Relaxed structures: AlBN2

In AlBN2, every Al atom was replaced by In or Sb. Each began in the structure of AlBN2, and the atoms and the lattice relaxed within its symmetry.

AlBN2 (P-4m2), relaxed in optB88-vdW (VASP):
{"group": "P-4m2", "cell": {"a": 2.813, "c": 4.134}, "sites": [["Al", "1a", 0, 0, 0], ["B", "1c", 0.5, 0.5, 0.5], ["N", "2g", 0, 0.5, 0.7109]]}

InBN2 (P-4m2), relaxed in optB88-vdW (VASP):
{"group": "P-4m2", "cell": {"a": 2.94, "c": 4.703}, "sites": [["B", "1c", 0.5, 0.5, 0.5], ["In", "1a", 0, 0, 0], ["N", "2g", 0, 0.5, 0.6716]]}

InBN2 (P-4m2), relaxed in LDA (CP2K):
{"group": "P-4m2", "cell": {"a": 2.904, "c": 4.637}, "sites": [["B", "1c", 0.5, 0.5, 0.5], ["In", "1a", 0, 0, 0], ["N", "2g", 0, 0.5, 0.6715]]}

SbBN2 (P-4m2), unstable to distortion according to a learned potential, relaxed in optB88-vdW (VASP) (doubtful: it relaxed to a cell whose proportions differ from the given one's by over 8%):
{"group": "P-4m2", "cell": {"a": 2.767, "c": 5.729}, "sites": [["B", "1c", 0.5, 0.5, 0.5], ["N", "2g", 0, 0.5, 0.6389], ["Sb", "1a", 0, 0, 0]]}

SbBN2 (P-4m2), unstable to distortion according to a learned potential, relaxed in r2SCAN (VASP):
{"group": "P-4m2", "cell": {"a": 2.827, "c": 5.191}, "sites": [["B", "1c", 0.5, 0.5, 0.5], ["N", "2g", 0, 0.5, 0.6525], ["Sb", "1a", 0, 0, 0]]}

SbBN2 (P-4m2), unstable to distortion according to a learned potential, relaxed in LDA (CP2K) (doubtful: it relaxed to a cell whose proportions differ from the given one's by over 8%):
{"group": "P-4m2", "cell": {"a": 2.73, "c": 5.657}, "sites": [["B", "1c", 0.5, 0.5, 0.5], ["N", "2g", 0, 0.5, 0.6384], ["Sb", "1a", 0, 0, 0]]}

SbBN2 (P-4m2), held on the lattice of AlBN2, relaxed in PBEsol (Quantum ESPRESSO):
{"group": "P-4m2", "cell": {"a": 2.795, "c": 4.128}, "sites": [["B", "1c", 0.5, 0.5, 0.5], ["N", "2g", 0, 0.5, 0.6381], ["Sb", "1a", 0, 0, 0]]}

SbBN2 (P-4m2), held on the lattice of AlBN2, relaxed in optB88-vdW (VASP):
{"group": "P-4m2", "cell": {"a": 2.813, "c": 4.134}, "sites": [["B", "1c", 0.5, 0.5, 0.5], ["N", "2g", 0, 0.5, 0.6376], ["Sb", "1a", 0, 0, 0]]}

SbBN2 (P-4m2), held on the lattice of AlBN2, relaxed in r2SCAN (VASP):
{"group": "P-4m2", "cell": {"a": 2.801, "c": 4.112}, "sites": [["B", "1c", 0.5, 0.5, 0.5], ["N", "2g", 0, 0.5, 0.6399], ["Sb", "1a", 0, 0, 0]]}

SbBN2 (P-4m2), held on the lattice of AlBN2, relaxed in LDA (CP2K):
{"group": "P-4m2", "cell": {"a": 2.771, "c": 4.082}, "sites": [["B", "1c", 0.5, 0.5, 0.5], ["N", "2g", 0, 0.5, 0.6359], ["Sb", "1a", 0, 0, 0]]}
